Crystal record: BaZn2AlGe (Imm2)

The starting structure is a calculated one from the Alexandria database (agm005003015).

How was it computed?
Our DFT code relaxed the cell in r2SCAN, with our DFT code's soft PAW datasets, plane waves to 500 eV, Gaussian smearing of 0.1 eV. A copy was also relaxed with PBEsol (our DFT code).

Computing times, on virtual CPUs of a shared AMD EPYC server
Method | k-points | One run
r2SCAN (our DFT code) | 10×10×10 | 2.2 min on 1 CPU
PBEsol (our DFT code) | 10×10×10 | 74 s on 1 CPU
MS2 (VASP) | 10×10×10 | not given
mBEEF (VASP) | 10×10×10 | not given
HSE06 (our DFT code) | 8×8×8 | 66 s on 6 CPUs
One run is the wall time to compute the 5-atom cell from scratch, at fixed geometry with those k-points, plus any analysis of its bands, orbitals and charges, which differs between methods.

The plasma energy is the unscreened one, from the bands' slopes on the Fermi surface, which was sampled on a fine grid of its own, and not on the k-mesh. It is not the plasmon's energy, which is shifted by transitions between bands. Among metals that have been measured, Drude fits to optical data mostly come within 10% of such values for simple and noble metals. They are up to about 40% lower for transition metals and their compounds, and lower still for strongly correlated ones. The mean over directions is a root mean square. The resistivity is only the part that phonons cause in a perfect, ordered crystal, by the Boltzmann equation with harmonic phonons and no thermal expansion. In tests, half of 74 compounds measured 1.1 to 2 times r2SCAN's value, or 1.2 to 2.1 times PBEsol's, in part from their defects. A quarter measured more, carbides often several times as much, and a few about a third less than was computed. The mean over directions is the inverse of the mean conductivity, and is near a polycrystal's value.

Where are the atoms?
{"space_group": "Imm2 (No. 44)", "abc_angstrom": [4.331, 4.459, 11.295], "angles": [90, 90, 90], "sites": [["Al", "2b", 0.5, 0, 0.2475], ["Zn", "2a", 0, 0, 0.6227], ["Zn", "2b", 0, 0.5, 0.2469], ["Ge", "2a", 0, 0, 0.3834], ["Ba", "2a", 0, 0, 0.9998]]}

What is known of its stability?
At 0 K, r2SCAN finds no imaginary vibration in a supercell of 135 atoms.

What does the calculation predict?
Property | Method and value
Formation energy (eV/atom) | r2SCAN gives −0.380, PBEsol gives −0.359
Volume per atom (Å³) | r2SCAN gives 21.81, PBEsol gives 21.08
Resistivity from phonons at 300 K (mean over directions), in μΩ cm | r2SCAN gives 29.3, PBEsol gives 26.6
Drude plasma energy (mean over directions), in eV | r2SCAN gives 3.99, PBEsol gives 3.88

It has no band gap in r2SCAN. It has none in HSE06 either.